C18H12AgS12 (P-1)

C18H12AgS12 was derived from C18H12CuS12 (P-1) by replacing Cu by Ag.

How was it computed?
r2SCAN+D3(BJ): meta-GGA DFT (our DFT code), gave the structure
HSE06+D3(BJ): hybrid DFT (our DFT code), relaxed for itself

Computing times, on virtual CPUs of a shared AMD EPYC server
Method | k-points | One run
r2SCAN+D3(BJ) (our DFT code) | 5×4×3 | 2.2 min on 2 CPUs
r2SCAN+D3(BJ) (VASP) | 5×4×3 | not given
LAK (VASP) | 5×4×3 | not given
HSE06+D3(BJ) (our DFT code) | 5×4×3 | 2 min on 8 CPUs
One run is the wall time to compute the 43-atom cell from scratch, at fixed geometry with those k-points, plus any analysis of its bands, orbitals and charges, which differs between methods.

The formation energy's elemental references include diamond-cubic C and the S8 molecule. HSE06+D3(BJ) (our DFT code): In tests on layered crystals, this functional made a layer's own lattice about 1% too small, and put the layers about 3% too close. HSE06+D3(BJ) tends to make a metal's bands too wide and its moments too large, so a GGA is often nearer to measurement. The density of states is a broadened average over interpolated bands, and can be 20% or more from the value at the Fermi level itself.

Where are the atoms?
data_C18H12AgS12
_symmetry_space_group_name_H-M 'P-1'
_symmetry_Int_Tables_number 2
_cell_length_a 6.39
_cell_length_b 7.267
_cell_length_c 12.199
_cell_angle_alpha 89.6
_cell_angle_beta 83.71
_cell_angle_gamma 75.9
loop_
_atom_site_label
_atom_site_fract_x
_atom_site_fract_y
_atom_site_fract_z
H1 0.4586 0.459 0.1244
H2 0.4207 0.7009 0.0917
H3 0.8257 0.4006 0.0586
H4 0.7862 0.6394 0.0189
H5 0.0297 0.2962 0.8344
H6 0.0235 0.461 0.1985
C1 0.682 0.1186 0.2302
C2 0.8861 0.1185 0.2602
C3 0.6219 0.2179 0.4378
C4 0.5329 0.2755 0.5437
C5 0.5233 0.6339 0.2516
C6 0.2776 0.3672 0.7214
C7 0.522 0.5845 0.1335
C8 0.7657 0.5473 0.088
C9 0.1055 0.4147 0.8169
S1 0.6297 0.0644 0.1017
S2 0.1253 0.0655 0.1753
S3 0.4684 0.1798 0.3358
S4 0.8962 0.1766 0.3966
S5 0.2565 0.3128 0.5861
S6 0.3096 0.6909 0.3544
Ag1 0 0 0

What is known of its stability?
At 0 K, rVV10 in our DFT code finds no imaginary vibration at the zone centre. In r2SCAN+D3(BJ) it is unstable against its elements.

What does the calculation predict?
Property | r2SCAN+D3(BJ) | HSE06+D3(BJ)
Formation energy (eV/atom) | 0.039 | 0.070
Volume per atom (Å³) | 12.70 | 12.48
Bulk modulus (GPa) | n/a | 16
Density of states within 0.4 eV of E_F (states/eV per atom) | 0.13 | 0.11

It has no band gap in r2SCAN+D3(BJ). It has none in HSE06+D3(BJ) either. Local-orbital LDA in the program SIESTA disagrees on the volume per atom, giving 11.56 Å³. The hybrid HSE06+D3(BJ) in the program VASP has no result, as it failed a test of convergence.